Cubic Lu4PN3 from first principles

This crystal was derived from LuSb (Fm-3m) by replacing 25% of the Sb by P in an ordered pattern, then replacing Sb by N.

The geometry is from PBEsol (our DFT code, 420 eV cutoff) under symmetry constraints. Single-point runs followed with the hybrid PBE0 (VASP). Values from the machine-learned potential PET-MAD-S 1.6 and PBE (VASP) follow a separate relaxation.

Computing times, on virtual CPUs of a shared Intel Xeon (Granite Rapids) server
Method | k-points | One run
PBEsol (our DFT code) | 6×6×6 | 26 s on 1 CPU
PBE0 (VASP) | 3×3×3 | not given
PET-MAD-S 1.6 | n/a | under 1 s on 1 CPU
One run is the wall time to compute the 8-atom cell from scratch, at fixed geometry with those k-points, plus any analysis of its bands, orbitals and charges, which differs between methods.

 So the relaxed lattice, and any moduli, can be off. The formation energy's elemental references include orthorhombic P.

The crystal is cubic (Pm-3m). Its primitive cell in POSCAR format:
Lu4PN3
1.0
4.9156 0 0
0 4.9156 0
0 0 4.9156
P N Lu
1 3 4
Direct
0.5 0.5 0.5
0 0.5 0
0.5 0 0
0 0 0.5
0 0 0
0.5 0 0.5
0 0.5 0.5
0.5 0.5 0

Property | Method and value
Band gap (eV) | PBEsol gives 0.00, PBE0 gives 0.60, PBE gives 0.00
Formation energy (eV/atom) | PBEsol gives −1.549, PET-MAD-S 1.6 gives −1.763, PBE gives −1.493
Volume per atom (Å³) | PBEsol gives 14.85, PET-MAD-S 1.6 gives 15.27, PBE gives 15.51
Bulk modulus (GPa) | PBEsol gives 137, PET-MAD-S 1.6 gives 141, PBE gives 137
Shear modulus (GPa) | PET-MAD-S 1.6 gives 127
Debye temperature from elasticity (K) | PET-MAD-S 1.6 gives 459
Highest TO phonon at Γ (cm⁻¹) | PBEsol gives 444, PET-MAD-S 1.6 gives 458

It has no band gap in PBEsol. In VASP, PBEsol gives a bulk modulus of 151 GPa.

At 0 K, PBEsol finds it unstable, with imaginary vibration at the zone centre (down to 35i cm⁻¹).